Monoclinic Bi4SeS2Te3 from first principles

Bi4SeS2Te3 was built from Bi4Se3Te3 (R3m) by replacing 66.7% of the Se by S in an ordered pattern.

How was it computed?
rev-vdW-DF2: plane-wave DFT (VASP), gave the structure
HSE06+D3(BJ): hybrid DFT (VASP), at the rev-vdW-DF2 geometry

Computing times, on virtual CPUs of a shared Intel Xeon server
Method | k-points | One run
rev-vdW-DF2 (VASP) | 5×3×1 | 5 min on 6 CPUs
r2SCAN+D3(BJ) (VASP) | 5×3×1 | 2.6 min on 8 CPUs
SCAN+rVV10 (VASP) | 5×3×1 | 6 min on 12 CPUs
r2SCAN50 (VASP) | 3×2×1 | 6.7 min on 16 CPUs
HSE06+D3(BJ) (VASP) | 3×2×1 | 4.8 min on 16 CPUs
One run is the wall time to compute the 20-atom cell from scratch, at fixed geometry with those k-points, plus any analysis of its bands, orbitals and charges, which differs between methods.

Spin-orbit coupling is left out of the properties listed below, though the crystal holds Bi and Te. The formation energy's elemental references include the S8 molecule.

What does the calculation predict?
Band gap (eV): rev-vdW-DF2 gives 0.26, HSE06+D3(BJ) gives 0.62
Formation energy (eV/atom): rev-vdW-DF2 gives −0.345
Volume per atom (Å³): rev-vdW-DF2 gives 30.72

The rev-vdW-DF2 gap is so narrow that the bands may be crossed or inverted. r2SCAN50 typically makes a semiconductor's gap 2.2 eV too wide. The hybrid r2SCAN50 in the program VASP disagrees on the band gap, giving 2.23 eV.

What is known of its stability?
At 0 K, the machine-learned potential PET-MAD-S 1.6+D3(BJ) finds no imaginary vibration in a supercell of 40 atoms.

Where are the atoms?
The crystal is monoclinic (Pm). Its primitive cell in fractional coordinates:
a, b, c = 4.24, 7.341, 19.891 Å; α, β, γ = 82.86°, 90°, 90°
S 0.5 0.196 0.9108
S 0 0.6978 0.9105
S 0 0.5865 0.2374
S 0 0.2011 0.3957
Se 0.5 0.0911 0.226
Se 0.5 0.7002 0.3986
Te 0.5 0.3028 0.5848
Te 0 0.8085 0.5803
Te 0.5 0.8003 0.0925
Te 0 0.306 0.0917
Te 0.5 0.5905 0.7309
Te 0 0.0898 0.7309
Bi 0 0.0004 0.0015
Bi 0.5 0.5014 0.9998
Bi 0.5 0.3963 0.306
Bi 0 0.8967 0.3038
Bi 0 0.4979 0.4921
Bi 0.5 0.0096 0.4886
Bi 0 0.392 0.823
Bi 0.5 0.8925 0.8233